Relaxed structures: Ca6N2PSb

In Ca6N2PSb, every Ca atom was replaced by Mg, Sr or Ba. Each began in the structure of Ca6N2PSb, and the atoms and the lattice relaxed within its symmetry.

Ca6N2PSb (P4/mmm), relaxed in PBEsol (VASP):
{"group": "P4/mmm", "cell": {"a": 4.741, "c": 9.48}, "sites": [["Ca", "1c", 0.5, 0.5, 0], ["Ca", "1d", 0.5, 0.5, 0.5], ["Ca", "4i", 0, 0.5, 0.2423], ["N", "2h", 0.5, 0.5, 0.2466], ["P", "1a", 0, 0, 0], ["Sb", "1b", 0, 0, 0.5]]}

Sr6N2PSb (P4/mmm), held on the lattice of Ca6N2PSb, relaxed in PBEsol (VASP):
{"group": "P4/mmm", "cell": {"a": 4.741, "c": 9.48}, "sites": [["N", "2h", 0.5, 0.5, 0.2492], ["P", "1a", 0, 0, 0], ["Sb", "1b", 0, 0, 0.5], ["Sr", "1c", 0.5, 0.5, 0], ["Sr", "1d", 0.5, 0.5, 0.5], ["Sr", "4i", 0, 0.5, 0.2411]]}
